Relaxed structures: GeSi2C2Sn

In GeSi2C2Sn, every Si atom was replaced by Ta or Pb. Each began in the structure of GeSi2C2Sn, and the atoms and the lattice relaxed within its symmetry.

GeSi2C2Sn (I-4m2), relaxed in AM05 (VASP):
{"group": "I-4m2", "cell": {"a": 3.463, "c": 15.372}, "sites": [["C", "4e", 0, 0, 0.1629], ["Ge", "2b", 0, 0, 0.5], ["Si", "4f", 0, 0.5, 0.1013], ["Sn", "2d", 0, 0.5, 0.75]]}

GeSi2C2Sn (I-4m2), relaxed in OFR2 (VASP):
{"group": "I-4m2", "cell": {"a": 3.491, "c": 15.184}, "sites": [["C", "4e", 0, 0, 0.1631], ["Ge", "2b", 0, 0, 0.5], ["Si", "4f", 0, 0.5, 0.0985], ["Sn", "2d", 0, 0.5, 0.75]]}

GeSi2C2Sn (I-4m2), relaxed in LDA (SIESTA):
{"group": "I-4m2", "cell": {"a": 3.459, "c": 15.182}, "sites": [["C", "4e", 0, 0, 0.163], ["Ge", "2b", 0, 0, 0.5], ["Si", "4f", 0, 0.5, 0.0997], ["Sn", "2d", 0, 0.5, 0.75]]}

GeTa2C2Sn (I-4m2), unstable to distortion according to a learned potential, relaxed in AM05 (VASP):
{"group": "I-4m2", "cell": {"a": 3.289, "c": 19.1}, "sites": [["C", "4e", 0, 0, 0.1762], ["Ge", "2b", 0, 0, 0.5], ["Sn", "2d", 0, 0.5, 0.75], ["Ta", "4f", 0, 0.5, 0.114]]}

GeTa2C2Sn (I-4m2), unstable to distortion according to a learned potential, relaxed in HISS (our DFT code):
{"group": "I-4m2", "cell": {"a": 3.281, "c": 19.133}, "sites": [["C", "4e", 0, 0, 0.1788], ["Ge", "2b", 0, 0, 0.5], ["Sn", "2d", 0, 0.5, 0.75], ["Ta", "4f", 0, 0.5, 0.1169]]}

GeTa2C2Sn (I-4m2), unstable to distortion according to a learned potential, relaxed in HSE06 (our DFT code):
{"group": "I-4m2", "cell": {"a": 3.288, "c": 19.239}, "sites": [["C", "4e", 0, 0, 0.1782], ["Ge", "2b", 0, 0, 0.5], ["Sn", "2d", 0, 0.5, 0.75], ["Ta", "4f", 0, 0.5, 0.1164]]}

GeTa2C2Sn (I-4m2), unstable to distortion according to a learned potential, relaxed in LDA (SIESTA):
{"group": "I-4m2", "cell": {"a": 3.268, "c": 18.996}, "sites": [["C", "4e", 0, 0, 0.1757], ["Ge", "2b", 0, 0, 0.5], ["Sn", "2d", 0, 0.5, 0.75], ["Ta", "4f", 0, 0.5, 0.1135]]}

GePb2C2Sn (I-4m2), unstable to distortion according to a learned potential, relaxed in AM05 (VASP):
{"group": "I-4m2", "cell": {"a": 3.647, "c": 19.812}, "sites": [["C", "4e", 0, 0, 0.1883], ["Ge", "2b", 0, 0, 0.5], ["Pb", "4f", 0, 0.5, 0.1167], ["Sn", "2d", 0, 0.5, 0.75]]}

GePb2C2Sn (I-4m2), unstable to distortion according to a learned potential, relaxed in r2SCAN (our DFT code):
{"group": "I-4m2", "cell": {"a": 3.671, "c": 19.613}, "sites": [["C", "4e", 0, 0, 0.1879], ["Ge", "2b", 0, 0, 0.5], ["Pb", "4f", 0, 0.5, 0.1162], ["Sn", "2d", 0, 0.5, 0.75]]}

GePb2C2Sn (I-4m2), unstable to distortion according to a learned potential, relaxed in HISS (our DFT code):
{"group": "I-4m2", "cell": {"a": 3.58, "c": 20.136}, "sites": [["C", "4e", 0, 0, 0.1892], ["Ge", "2b", 0, 0, 0.5], ["Pb", "4f", 0, 0.5, 0.1203], ["Sn", "2d", 0, 0.5, 0.75]]}

GePb2C2Sn (I-4m2), unstable to distortion according to a learned potential, relaxed in HSE06 (our DFT code):
{"group": "I-4m2", "cell": {"a": 3.607, "c": 20.202}, "sites": [["C", "4e", 0, 0, 0.189], ["Ge", "2b", 0, 0, 0.5], ["Pb", "4f", 0, 0.5, 0.1195], ["Sn", "2d", 0, 0.5, 0.75]]}

GePb2C2Sn (I-4m2), unstable to distortion according to a learned potential, relaxed in LDA (SIESTA):
{"group": "I-4m2", "cell": {"a": 3.628, "c": 19.671}, "sites": [["C", "4e", 0, 0, 0.1877], ["Ge", "2b", 0, 0, 0.5], ["Pb", "4f", 0, 0.5, 0.1159], ["Sn", "2d", 0, 0.5, 0.75]]}
